Computed properties of Rb3CrSe4 (I-43m)

The starting structure is a calculated one, made by putting other elements into a structure from the Materials Project or the Crystallography Open Database and relaxing it with the learned potential PET-OMat.

How was it computed?
Structure relaxed by PBEsol in the program VASP. Relaxed separately: the machine-learned potential SevenNet-l3i5 and N12 (VASP).

Computing times, on virtual CPUs of a shared Intel Xeon server
Method | k-points | One run
PBEsol (VASP) | 6×6×6 | not given
N12 (VASP) | 6×6×6 | not given
r2SCAN (GPAW) | 6×6×6 | 2.6 min on 8 CPUs
SevenNet-l3i5 | n/a | under 1 s on 1 CPU
One run is the wall time to compute the 8-atom cell from scratch, at fixed geometry with those k-points, plus any analysis of its bands, orbitals and charges, which differs between methods.

A machine-learned potential finds that this structure, once disturbed, distorts and gains at least 11 meV per atom. N12 is a nonseparable gradient functional of the Minnesota family, fitted to molecules and solids. The density of states is a broadened average over interpolated bands, and can be 20% or more from the value at the Fermi level itself. Bulk Rb3CrSe4 was computed with parallel spins. At its relaxed geometry under PBEsol, one antiparallel start ends about 40 meV per magnetic atom higher, and no other order was tried.

Where are the atoms?
Cubic, I-43m (No. 217), with a = 8.101 Å
Cr 2a (0, 0, 0)
Se 8c (0.339, 0.339, 0.339)
Rb 6b (0, 0, 1/2)

What does the calculation predict?
Method | Formation energy (eV/atom) | Spin moment per atom (μB) | Volume per atom (Å³) | Density of states at E_F (states/eV per atom)
PBEsol | −0.796 | 0.12 | 33.23 | 0.52
SevenNet-l3i5 | −0.839 | n/a | 36.42 | n/a
N12 | −0.735 | 0.12 | 34.58 | 0.55

It has no band gap in PBEsol, and the states at the Fermi level are mainly Cr d and Se p. The hybrid HSE06 in the program VASP has no result, as it failed a test of convergence. PBEsol+DMFT in the program w2dynamics has no result, as its self-consistent loop didn't settle.

What is known of its stability?
At 0 K, SevenNet-l3i5 finds almost no stiffness against one strain.